Relaxed structures: Co2SiO4

Hydrostatic pressure was applied to Co2SiO4. The atoms and the lattice relaxed at each pressure.

Co2SiO4 (Fd-3m), at 4 GPa, spin-polarized, relaxed in PBE (VASP):
{"group": "Fd-3m", "origin": 2, "cell": {"a": 8.105}, "sites": [["Co", "16d", 0, 0, 0.5], ["O", "32e", 0.0071, 0.0071, 0.2429], ["Si", "8a", 0.125, 0.125, 0.125]]}

Co2SiO4 (Fd-3m), at 8 GPa, spin-polarized, relaxed in PBE (VASP):
{"group": "Fd-3m", "origin": 2, "cell": {"a": 8.058}, "sites": [["Co", "16c", 0, 0, 0], ["O", "32e", 0.0069, 0.0069, 0.7431], ["Si", "8b", 0.125, 0.125, 0.625]]}

Co2SiO4 (Fd-3m), at 12 GPa, spin-polarized, relaxed in PBE (VASP):
{"group": "Fd-3m", "origin": 2, "cell": {"a": 8.014}, "sites": [["Co", "16c", 0, 0, 0], ["O", "32e", 0.0067, 0.0067, 0.7433], ["Si", "8b", 0.125, 0.125, 0.625]]}
